Monoclinic CdZnAs2S6 from first principles

This crystal was modelled from CdZnP2S6 (C2; itself made from ZnPS3 by substitution) by replacing P by As.

How was it computed?
We optimised the atoms and lattice with plane-wave PBE+D3(BJ) in GPAW, keeping the symmetry. We then ran the hybrid HSE06 (VASP) on the result. For comparison we relaxed it with the machine-learned potential PET-OMat-S+D3(BJ).

Computing times, on virtual CPUs of a shared server
Method | k-points | One run
PBE+D3(BJ) (GPAW) | 5×5×4 | 2.7 min on 4 CPUs
r2SCAN+rVV10 (VASP) | 5×5×4 | not given
HSE06 (VASP) | 3×3×2 | not given
PET-OMat-S+D3(BJ) | n/a | under 1 s on 1 CPU
One run is the wall time to compute the 10-atom cell from scratch, at fixed geometry with those k-points, plus any analysis of its bands, orbitals and charges, which differs between methods.

The formation energy's elemental references include the S8 molecule.

What does the calculation predict?
Property | Method and value
Band gap (eV) | PBE+D3(BJ) gives 1.51, HSE06 gives 2.64
Formation energy (eV/atom) | PBE+D3(BJ) gives −0.306, PET-OMat-S+D3(BJ) gives −0.299
Volume per atom (Å³) | PBE+D3(BJ) gives 21.45, PET-OMat-S+D3(BJ) gives 21.70
Bulk modulus (GPa) | PET-OMat-S+D3(BJ) gives 31

In PBE+D3(BJ) the gap is indirect; the valence edge is mainly S p.

What is known of its stability?
At 0 K, PET-OMat-S+D3(BJ) finds no imaginary vibration in a supercell of 80 atoms.

Where are the atoms?
The crystal is monoclinic (C2). Its primitive cell in extended XYZ format, in Å:
10
Lattice="3.0939 5.3525 -0.0067 -6.1824 -0.0018 -0.0067 1.0196 -1.7664 6.4878" pbc="T T T"
As -2.065 3.571 5.257
As -0.01 0.011 1.217
S -3.241 1.798 4.774
S -2.133 -0.122 1.7
S -1.92 3.585 1.683
S 0.075 0.129 4.792
S 0.945 1.92 1.677
S 0.066 3.442 4.798
Zn 0.014 3.575 -0.007
Cd -3.095 1.78 -0.007